Relaxed structures: MgSc2Al

The outermost plane of Mg on both faces of a (110) film of MgSc2Al was replaced by Zn, Ag or Cd. The film has 12 atoms in its cell. They relaxed, at the in-plane lattice that an earlier step gave it.

A (110) film of MgSc2Al, about 7 Å thick, relaxed in PBEsol (VASP):
12
Lattice="4.8563 0 0 0 6.8679 0 0 0 17.8599" pbc="T T F"
Mg 2.428 3.434 6.205
Al 2.428 0 6.638
Sc 0 1.699 6.575
Sc 0 5.169 6.575
Mg 0 0 8.93
Sc 2.428 1.839 8.93
Al 0 3.434 8.93
Sc 2.428 5.029 8.93
Al 2.428 0 11.222
Sc 0 1.699 11.284
Sc 0 5.169 11.284
Mg 2.428 3.434 11.655

A (110) film of MgSc2Al, about 7 Å thick, with Zn for the outermost Mg, relaxed in PBEsol (VASP):
12
Lattice="4.8563 0 0 0 6.8679 0 0 0 18.4474" pbc="T T F"
Sc 0 1.767 6.827
Sc 0 5.101 6.827
Al 2.428 0 6.92
Zn 2.428 3.434 6.936
Mg 0 0 9.224
Sc 2.428 1.799 9.224
Al 0 3.434 9.224
Sc 2.428 5.069 9.224
Al 2.428 0 11.527
Zn 2.428 3.434 11.512
Sc 0 1.767 11.621
Sc 0 5.101 11.621

A (110) film of MgSc2Al, about 7 Å thick, with Ag for the outermost Mg, relaxed in PBEsol (VASP):
12
Lattice="4.8563 0 0 0 6.8679 0 0 0 18.4474" pbc="T T F"
Sc 0 1.748 6.809
Sc 0 5.12 6.809
Al 2.428 0 6.855
Ag 2.428 3.434 7.046
Mg 0 0 9.224
Sc 2.428 1.757 9.224
Al 0 3.434 9.224
Sc 2.428 5.111 9.224
Ag 2.428 3.434 11.401
Al 2.428 0 11.592
Sc 0 1.748 11.638
Sc 0 5.12 11.638

A (110) film of MgSc2Al, about 7 Å thick, with Cd for the outermost Mg, relaxed in PBEsol (VASP):
12
Lattice="4.8563 0 0 0 6.8679 0 0 0 18.4474" pbc="T T F"
Sc 0 1.709 6.809
Cd 2.428 3.434 6.763
Sc 0 5.159 6.809
Al 2.428 0 6.894
Mg 0 0 9.224
Sc 2.428 1.782 9.224
Al 0 3.434 9.224
Sc 2.428 5.086 9.224
Al 2.428 0 11.553
Sc 0 1.709 11.639
Sc 0 5.159 11.639
Cd 2.428 3.434 11.684
